Relaxed structures: CuInTe2

Films of CuInTe2 with (110) faces were cut to different thicknesses. Each has the bulk's composition, and bare surfaces. The in-plane lattice was held at the bulk's, and all atoms relaxed.

CuInTe2 (I-42d), relaxed in LDA (GPAW):
{"group": "I-42d", "cell": {"a": 6.099, "c": 12.216}, "sites": [["Cu", "4a", 0, 0, 0], ["In", "4b", 0, 0, 0.5], ["Te", "8d", 0.2128, 0.25, 0.125]]}

The (110) surface of CuInTe2 (I-42d), 4.3 Å film, relaxed in LDA (GPAW):
8
Lattice="7.477 0 0 -2.5021 7.046 0 0 0 15.4913" pbc="T T F"
Te 0.844 4.335 6.367
Te 6.222 1.221 6.559
In 1.577 6.73 7.32
Cu -1.187 3.567 7.529
Cu 2.551 3.567 7.962
In -2.161 6.73 8.172
Te 2.483 1.221 8.932
Te 4.582 4.335 9.124

The (110) surface of CuInTe2 (I-42d), 6.5 Å film, relaxed in LDA (GPAW):
12
Lattice="7.477 0 0 -2.5021 7.046 0 0 0 17.6568" pbc="T T F"
Te 6.218 0.942 6.518
Te 1.075 4.207 6.498
Cu -1.058 3.298 7.319
In 1.464 6.689 7.454
Te 4.577 4.33 8.609
In 7.453 0.017 8.828
Cu 1.976 3.884 8.828
Te 2.426 1.283 9.048
In -0.839 3.428 10.203
Cu 1.513 6.939 10.338
Te 6.168 0.871 11.139
Te 1.37 4.625 11.159

The (110) surface of CuInTe2 (I-42d), 8.7 Å film, relaxed in LDA (GPAW):
16
Lattice="7.477 0 0 -2.5021 7.046 0 0 0 19.8224" pbc="T T F"
Te 6.252 0.995 6.498
Te 1.16 4.201 6.458
Cu -0.98 3.337 7.266
In 1.461 6.724 7.287
Cu 2.303 3.75 8.664
Te 4.777 4.365 8.688
In 7.427 0.091 8.836
Te 2.489 1.197 9.052
Te 1.238 4.72 10.771
In 6.176 3.614 10.986
Te 6.028 0.842 11.134
Cu 3.554 0.227 11.158
In 2.712 3.201 12.536
Cu -2.231 6.86 12.557
Te 5.001 4.518 13.325
Te 2.411 0.678 13.365
